Relaxed structures: Mg3Zn4S5Se2

One point defect at a time was put into Mg3Zn4S5Se2: Mg interstitial; Cu interstitial. The perfect cell has 42 atoms. Its lattice was held, and the atoms relaxed.

A neutral Mg interstitial in Mg3Zn4S5Se2 (R3m), 42-atom cell, relaxed in r2SCAN:
43
Lattice="-5.9051 3.4093 -0.0001 0 6.8186 0 -0.0004 2.2729 -22.7232" pbc="T T T"
Mg -5.873 5.83 -22.379
Mg -1.964 5.778 -22.353
Mg -3.967 9.236 -22.378
S -1.927 5.646 -19.928
S -5.855 5.655 -19.946
S -3.905 9.064 -19.945
Zn -1.925 3.361 -19.224
Zn -3.892 6.785 -19.212
Zn -5.863 10.194 -19.213
S -1.906 3.296 -16.907
S -3.872 6.716 -16.893
S -5.846 10.126 -16.895
Zn -3.865 4.428 -16.192
Zn -5.849 7.839 -16.192
Zn -1.903 7.845 -16.166
S -3.838 4.354 -13.87
S -5.838 7.768 -13.869
S -1.885 7.772 -13.833
Zn -3.877 6.625 -13.178
Zn -5.797 10.038 -13.165
Zn -1.881 3.224 -13.1
Se -3.93 6.463 -10.763
Se -5.694 9.881 -10.745
Se -1.879 3.125 -10.624
Mg -1.863 7.502 -9.951
Mg -5.775 7.665 -9.556
Mg -3.869 4.278 -9.495
Zn -2.287 2.534 -7.677
S -2.09 7.094 -7.436
S -4.617 5.086 -7.283
S -5.605 8.402 -7.213
Mg -2.158 4.716 -6.539
Zn -0.046 7.053 -6.275
Zn -4.136 7.062 -6.243
S -2.063 3.829 -4.189
S -3.982 7.154 -3.976
S -0.12 7.154 -3.994
Mg -3.979 2.661 -3.265
Mg -0.132 2.657 -3.276
Mg -2.044 5.981 -3.095
Se -3.925 2.414 -0.714
Se -0.009 2.414 -0.722
Se -1.967 5.81 -0.584

A neutral Mg interstitial in Mg3Zn4S5Se2 (R3m), 42-atom cell, relaxed in PBEsol:
43
Lattice="-5.87 3.389 -0.0001 0 6.7781 0 -0.0003 2.2594 -22.676" pbc="T T T"
Mg -1.933 5.726 -22.279
Mg -5.813 5.779 -22.311
Mg -3.921 9.168 -22.314
S -5.794 5.572 -19.881
S -1.89 5.563 -19.858
S -3.854 8.959 -19.883
Zn -1.889 3.291 -19.165
Zn -5.8 10.084 -19.155
Zn -3.844 6.695 -19.149
S -1.869 3.226 -16.86
S -3.823 6.626 -16.841
S -5.783 10.017 -16.848
Zn -5.79 7.745 -16.15
Zn -3.817 4.349 -16.142
Zn -1.863 7.749 -16.122
S -3.79 4.271 -13.829
S -5.78 7.673 -13.84
S -1.841 7.672 -13.801
Zn -3.826 6.539 -13.169
Zn -1.838 3.148 -13.075
Zn -5.738 9.923 -13.112
Se -3.903 6.376 -10.774
Se -5.647 9.698 -10.709
Se -1.846 3.059 -10.602
Mg -1.834 7.394 -9.933
Mg -3.862 4.214 -9.493
Mg -5.707 7.495 -9.417
Zn -2.25 2.645 -7.771
S -4.742 5.25 -7.404
S -2.143 7.179 -7.401
S -5.604 8.507 -7.171
Mg -2.217 4.813 -6.571
Zn -0.093 7.177 -6.274
Zn -4.163 7.135 -6.215
S -2.106 3.876 -4.243
S -4.006 7.175 -3.965
S -0.164 7.203 -4.006
Mg -4 2.726 -3.27
Mg -0.196 2.728 -3.261
Mg -2.068 6.003 -3.1
Se -3.878 2.387 -0.731
Se -5.859 5.775 -0.726
Se -1.931 5.757 -0.596

A neutral Cu interstitial in Mg3Zn4S5Se2 (R3m), 42-atom cell, relaxed in r2SCAN:
43
Lattice="-5.9051 3.4093 0 0 6.8186 0 0 2.2729 -22.7232" pbc="T T T"
Mg -5.888 5.654 -22.476
Mg -1.95 5.654 -22.476
Mg -3.919 9.065 -22.189
S -5.886 5.67 -20.044
S -1.951 5.67 -20.044
S -3.919 9.079 -19.854
Zn -1.913 3.419 -19.271
Zn -3.919 6.764 -19.27
Zn -0.02 6.829 -19.271
S -1.94 3.404 -16.952
S -3.919 6.796 -16.953
S -5.897 10.223 -16.952
Zn -3.919 4.53 -16.246
Zn -5.881 7.946 -16.246
Zn -1.957 7.946 -16.246
S -3.919 4.535 -13.918
S -5.883 7.944 -13.918
S -1.955 7.944 -13.918
Zn -1.949 3.399 -13.232
Zn -3.919 6.806 -13.216
Zn -5.888 10.217 -13.232
Se -1.95 3.402 -10.793
Se -3.919 6.81 -10.77
Se -5.887 10.221 -10.793
Mg -3.919 4.528 -9.788
Mg -5.896 7.953 -9.79
Mg -1.942 7.953 -9.79
S -3.919 4.521 -7.34
S -5.903 7.956 -7.343
S -1.935 7.956 -7.343
Zn -1.95 3.401 -6.659
Zn -3.919 6.813 -6.75
Zn -5.887 10.22 -6.659
S -1.949 3.392 -4.29
S -3.919 6.804 -4.314
S -5.888 10.211 -4.29
Mg -0.018 2.234 -3.478
Mg -1.915 5.643 -3.478
Mg -3.919 9.119 -3.48
Cu -3.919 6.791 -2.009
Se -5.842 5.68 -0.824
Se -1.995 5.68 -0.824
Se -3.919 9.011 -0.83

A neutral Cu interstitial in Mg3Zn4S5Se2 (R3m), 42-atom cell, relaxed in PBEsol:
43
Lattice="-5.87 3.389 0 0 6.7781 0 0 2.2594 -22.676" pbc="T T T"
Mg -5.853 5.616 -22.409
Mg -1.938 5.616 -22.409
Mg -3.895 9.007 -22.117
S -5.851 5.639 -19.979
S -1.94 5.639 -19.979
S -3.895 9.029 -19.78
Zn -1.901 3.402 -19.218
Zn -3.895 6.727 -19.217
Zn -0.02 6.791 -19.218
S -1.928 3.384 -16.91
S -3.895 6.755 -16.91
S -5.862 10.162 -16.91
Zn -3.895 4.502 -16.213
Zn -5.846 7.899 -16.213
Zn -1.945 7.899 -16.213
S -3.895 4.506 -13.896
S -5.848 7.896 -13.896
S -1.943 7.896 -13.896
Zn -1.938 3.377 -13.219
Zn -3.895 6.764 -13.207
Zn -5.853 10.155 -13.219
Se -1.939 3.381 -10.793
Se -3.895 6.769 -10.776
Se -5.852 10.159 -10.793
Mg -3.895 4.503 -9.765
Mg -5.859 7.903 -9.767
Mg -1.932 7.903 -9.767
S -3.895 4.504 -7.318
S -5.862 7.909 -7.32
S -1.929 7.909 -7.32
Zn -1.939 3.385 -6.656
Zn -3.895 6.776 -6.726
Zn -5.852 10.163 -6.656
S -1.938 3.374 -4.31
S -3.895 6.764 -4.3
S -5.853 10.152 -4.31
Mg -0.026 2.218 -3.473
Mg -1.895 5.607 -3.473
Mg -3.895 9.072 -3.475
Cu -3.895 6.749 -1.999
Se -5.802 5.645 -0.833
Se -1.989 5.645 -0.833
Se -3.895 8.947 -0.839
